Relaxed structures: Cr4Sn

In Cr4Sn, a fraction x of the Sn atoms was replaced by Ga. Every composition used one cell of 15 atoms with 3 of these sites, and the atoms and the lattice relaxed.

Cr12GaSn2 (I4/m), relaxed in PBEsol:
{"group": "I4/m", "cell": {"a": 6.504, "c": 8.793}, "sites": [["Cr", "8h", 0.1125, 0.6799, 0.5], ["Cr", "16i", 0.1067, 0.6849, 0.1644], ["Ga", "2a", 0, 0, 0], ["Sn", "4e", 0, 0, 0.3309]]}

Cr12GaSn2 (I4/m), relaxed in HSE06:
{"group": "I4/m", "cell": {"a": 6.513, "c": 8.782}, "sites": [["Cr", "8h", 0.1123, 0.6779, 0.5], ["Cr", "16i", 0.1075, 0.6824, 0.1648], ["Ga", "2a", 0, 0, 0], ["Sn", "4e", 0, 0, 0.3305]]}

Cr12Ga2Sn (I4/m), relaxed in PBEsol:
{"group": "I4/m", "cell": {"a": 6.439, "c": 8.695}, "sites": [["Cr", "8h", 0.1046, 0.6901, 0.5], ["Cr", "16i", 0.1126, 0.6831, 0.1688], ["Ga", "4e", 0, 0, 0.335], ["Sn", "2a", 0, 0, 0]]}

Cr12Ga2Sn (I4/m), relaxed in HSE06:
{"group": "I4/m", "cell": {"a": 6.442, "c": 8.704}, "sites": [["Cr", "8h", 0.1059, 0.6873, 0.5], ["Cr", "16i", 0.1129, 0.681, 0.1686], ["Ga", "4e", 0, 0, 0.3356], ["Sn", "2a", 0, 0, 0]]}

Cr4Ga (I4/m), relaxed in HSE06:
{"group": "I4/m", "cell": {"a": 6.362, "c": 2.879}, "sites": [["Cr", "8h", 0.1126, 0.3142, 0.5], ["Ga", "2a", 0, 0, 0]]}
